Relaxed structures: ScAuCuGa

In ScAuCuGa, one Cu atom in 8 was replaced by Pd or Ag. All runs used one cell of 32 atoms, in which the atoms and the lattice relaxed.

ScAuCuGa (F-43m), relaxed in PBEsol (our DFT code):
{"group": "F-43m", "cell": {"a": 6.327}, "sites": [["Au", "4c", 0.25, 0.25, 0.25], ["Cu", "4d", 0.25, 0.25, 0.75], ["Ga", "4b", 0, 0, 0.5], ["Sc", "4a", 0, 0, 0]]}

ScAuCuGa (F-43m), relaxed in vdW-DF2 (VASP):
{"group": "F-43m", "cell": {"a": 6.634}, "sites": [["Au", "4c", 0.25, 0.25, 0.25], ["Cu", "4d", 0.25, 0.25, 0.75], ["Ga", "4b", 0, 0, 0.5], ["Sc", "4a", 0, 0, 0]]}

ScAuCuGa (F-43m), relaxed in r2SCAN+SOC (our DFT code):
{"group": "F-43m", "cell": {"a": 6.359}, "sites": [["Au", "4c", 0.25, 0.25, 0.25], ["Cu", "4d", 0.25, 0.25, 0.75], ["Ga", "4b", 0, 0, 0.5], ["Sc", "4a", 0, 0, 0]]}

ScAuCuGa (F-43m), relaxed in HSE06 (our DFT code):
{"group": "F-43m", "cell": {"a": 6.393}, "sites": [["Au", "4c", 0.25, 0.25, 0.25], ["Cu", "4d", 0.25, 0.25, 0.75], ["Ga", "4b", 0, 0, 0.5], ["Sc", "4a", 0, 0, 0]]}

Pd substituting for Cu in ScAuCuGa (F-43m), 1 in 8, relaxed in r2SCAN (our DFT code):
{"group": "F-43m", "cell": {"a": 12.759}, "sites": [["Au", "4a", 0, 0, 0], ["Au", "4b", 0, 0, 0.5], ["Au", "24g", 0.0002, 0.25, 0.75], ["Cu", "4c", 0.25, 0.25, 0.25], ["Cu", "24f", 0, 0, 0.2483], ["Ga", "16e", 0.1238, 0.1238, 0.8762], ["Ga", "16e", 0.1251, 0.1251, 0.3749], ["Pd", "4d", 0.25, 0.25, 0.75], ["Sc", "16e", 0.1243, 0.1243, 0.6243], ["Sc", "16e", 0.1255, 0.1255, 0.1255]]}

Pd substituting for Cu in ScAuCuGa (F-43m), 1 in 8, relaxed in PBEsol (our DFT code):
{"group": "F-43m", "cell": {"a": 12.678}, "sites": [["Au", "4a", 0, 0, 0], ["Au", "4b", 0, 0, 0.5], ["Au", "24g", 0.0005, 0.25, 0.75], ["Cu", "4c", 0.25, 0.25, 0.25], ["Cu", "24f", 0, 0, 0.2483], ["Ga", "16e", 0.1239, 0.1239, 0.8761], ["Ga", "16e", 0.1251, 0.1251, 0.3749], ["Pd", "4d", 0.25, 0.25, 0.75], ["Sc", "16e", 0.1242, 0.1242, 0.6242], ["Sc", "16e", 0.1256, 0.1256, 0.1256]]}

Pd substituting for Cu in ScAuCuGa (F-43m), 1 in 8, relaxed in vdW-DF2 (VASP):
{"group": "F-43m", "cell": {"a": 13.292}, "sites": [["Au", "4a", 0, 0, 0], ["Au", "4b", 0, 0, 0.5], ["Au", "24g", 0.0004, 0.25, 0.25], ["Cu", "4c", 0.25, 0.25, 0.25], ["Cu", "24f", 0, 0, 0.2485], ["Ga", "16e", 0.1241, 0.1241, 0.8759], ["Ga", "16e", 0.1249, 0.1249, 0.3751], ["Pd", "4d", 0.25, 0.25, 0.75], ["Sc", "16e", 0.1247, 0.1247, 0.6247], ["Sc", "16e", 0.1254, 0.1254, 0.1254]]}

Pd substituting for Cu in ScAuCuGa (F-43m), 1 in 8, relaxed in r2SCAN+SOC (our DFT code):
{"group": "F-43m", "cell": {"a": 12.743}, "sites": [["Au", "4a", 0, 0, 0], ["Au", "4b", 0, 0, 0.5], ["Au", "24g", 0, 0.25, 0.75], ["Cu", "4c", 0.25, 0.25, 0.25], ["Cu", "24f", 0, 0, 0.2483], ["Ga", "16e", 0.1238, 0.1238, 0.8762], ["Ga", "16e", 0.125, 0.125, 0.375], ["Pd", "4d", 0.25, 0.25, 0.75], ["Sc", "16e", 0.1243, 0.1243, 0.6243], ["Sc", "16e", 0.1255, 0.1255, 0.1255]]}

Pd substituting for Cu in ScAuCuGa (F-43m), 1 in 8, relaxed in HSE06 (our DFT code):
{"group": "F-43m", "cell": {"a": 12.809}, "sites": [["Au", "4a", 0, 0, 0], ["Au", "4b", 0, 0, 0.5], ["Au", "24g", 0.0004, 0.25, 0.25], ["Cu", "4c", 0.25, 0.25, 0.25], ["Cu", "24f", 0, 0, 0.2488], ["Ga", "16e", 0.124, 0.124, 0.876], ["Ga", "16e", 0.1248, 0.1248, 0.3752], ["Pd", "4d", 0.25, 0.25, 0.75], ["Sc", "16e", 0.1249, 0.1249, 0.6249], ["Sc", "16e", 0.1253, 0.1253, 0.1253]]}

Ag substituting for Cu in ScAuCuGa (F-43m), 1 in 8, relaxed in r2SCAN (our DFT code):
{"group": "F-43m", "cell": {"a": 12.782}, "sites": [["Ag", "4d", 0.25, 0.25, 0.75], ["Au", "4a", 0, 0, 0], ["Au", "4b", 0, 0, 0.5], ["Au", "24g", 0.0013, 0.25, 0.75], ["Cu", "4c", 0.25, 0.25, 0.25], ["Cu", "24f", 0, 0, 0.248], ["Ga", "16e", 0.1221, 0.1221, 0.8779], ["Ga", "16e", 0.1257, 0.1257, 0.3743], ["Sc", "16e", 0.1223, 0.1223, 0.6223], ["Sc", "16e", 0.1258, 0.1258, 0.1258]]}

Ag substituting for Cu in ScAuCuGa (F-43m), 1 in 8, relaxed in PBEsol (our DFT code):
{"group": "F-43m", "cell": {"a": 12.7}, "sites": [["Ag", "4d", 0.25, 0.25, 0.75], ["Au", "4a", 0, 0, 0], ["Au", "4b", 0, 0, 0.5], ["Au", "24g", 0.0011, 0.25, 0.75], ["Cu", "4c", 0.25, 0.25, 0.25], ["Cu", "24f", 0, 0, 0.2482], ["Ga", "16e", 0.1223, 0.1223, 0.8777], ["Ga", "16e", 0.1256, 0.1256, 0.3744], ["Sc", "16e", 0.1224, 0.1224, 0.6224], ["Sc", "16e", 0.1257, 0.1257, 0.1257]]}

Ag substituting for Cu in ScAuCuGa (F-43m), 1 in 8, relaxed in vdW-DF2 (VASP):
{"group": "F-43m", "cell": {"a": 13.32}, "sites": [["Ag", "4d", 0.25, 0.25, 0.75], ["Au", "4a", 0, 0, 0], ["Au", "4b", 0, 0, 0.5], ["Au", "24g", 0.002, 0.25, 0.75], ["Cu", "4c", 0.25, 0.25, 0.25], ["Cu", "24f", 0, 0, 0.2484], ["Ga", "16e", 0.1215, 0.1215, 0.8785], ["Ga", "16e", 0.1261, 0.1261, 0.3739], ["Sc", "16e", 0.1219, 0.1219, 0.6219], ["Sc", "16e", 0.126, 0.126, 0.126]]}

Ag substituting for Cu in ScAuCuGa (F-43m), 1 in 8, relaxed in r2SCAN+SOC (our DFT code):
{"group": "F-43m", "cell": {"a": 12.766}, "sites": [["Ag", "4d", 0.25, 0.25, 0.75], ["Au", "4a", 0, 0, 0], ["Au", "4b", 0, 0, 0.5], ["Au", "24g", 0.0011, 0.25, 0.75], ["Cu", "4c", 0.25, 0.25, 0.25], ["Cu", "24f", 0, 0, 0.2479], ["Ga", "16e", 0.1221, 0.1221, 0.8779], ["Ga", "16e", 0.1257, 0.1257, 0.3743], ["Sc", "16e", 0.1223, 0.1223, 0.6223], ["Sc", "16e", 0.1258, 0.1258, 0.1258]]}

Ag substituting for Cu in ScAuCuGa (F-43m), 1 in 8, relaxed in HSE06 (our DFT code):
{"group": "F-43m", "cell": {"a": 12.832}, "sites": [["Ag", "4d", 0.25, 0.25, 0.75], ["Au", "4a", 0, 0, 0], ["Au", "4b", 0, 0, 0.5], ["Au", "24g", 0.0005, 0.25, 0.75], ["Cu", "4c", 0.25, 0.25, 0.25], ["Cu", "24f", 0, 0, 0.2483], ["Ga", "16e", 0.1225, 0.1225, 0.8775], ["Ga", "16e", 0.1254, 0.1254, 0.3746], ["Sc", "16e", 0.1226, 0.1226, 0.6226], ["Sc", "16e", 0.1256, 0.1256, 0.1256]]}
